Monoclinic Ga3Al2As2Sb3 from first principles

The starting structure is that of GaSb (F-43m), with 2/5 of the Sb replaced by As and 2/5 of the Ga replaced by Al in one ordered arrangement.

How was it computed?
PBEsol: plane-wave DFT (VASP), gave the structure
MACE-MPA-0: machine-learned potential, relaxed for itself

Computing times, on virtual CPUs of a shared server
Method | k-points | One run
PBEsol (VASP) | 6×4×6 | 4.7 min on 1 CPU
MACE-MPA-0 | n/a | under 1 s on 1 CPU
One run is the wall time to compute the 10-atom cell from scratch, at fixed geometry with those k-points, plus any analysis of its bands, orbitals and charges, which differs between methods.

What does the calculation predict?
Property | Method and value
Band gap (eV) | PBEsol gives 0.32
Formation energy (eV/atom) | PBEsol gives −0.197, MACE-MPA-0 gives −0.241
Volume per atom (Å³) | PBEsol gives 26.27, MACE-MPA-0 gives 27.09
Bulk modulus (GPa) | PBEsol gives 59, MACE-MPA-0 gives 53
Harmonic-mean electron mass (m_e) | PBEsol gives 0.040
Harmonic-mean hole mass (m_e) | PBEsol gives 0.08

In PBEsol the gap is direct; the conduction edge is mainly Ga s and As s.

What is known of its stability?
At 0 K, PBEsol finds no imaginary vibration at the zone centre.

Where are the atoms?
data_Ga3Al2As2Sb3
_symmetry_space_group_name_H-M 'Cm'
_symmetry_Int_Tables_number 8
_cell_length_a 21.823
_cell_length_b 4.211
_cell_length_c 5.941
_cell_angle_alpha 90
_cell_angle_beta 105.77
_cell_angle_gamma 90
loop_
_atom_site_label
_atom_site_fract_x
_atom_site_fract_y
_atom_site_fract_z
Al1 0.0005 0 0.9775
Al2 0.3997 0 0.4155
Ga1 0.799 0 0.7804
Ga2 0.2075 0 0.2204
Ga3 0.5934 0 0.6048
As1 0.4974 0 0.7476
As2 0.3027 0 0.5556
Sb1 0.8996 0 0.1471
Sb2 0.6995 0 0.9507
Sb3 0.1008 0 0.3504

Al has 2 As at 2.48 to 2.50 and 2 Sb at 2.64 to 2.66 Å.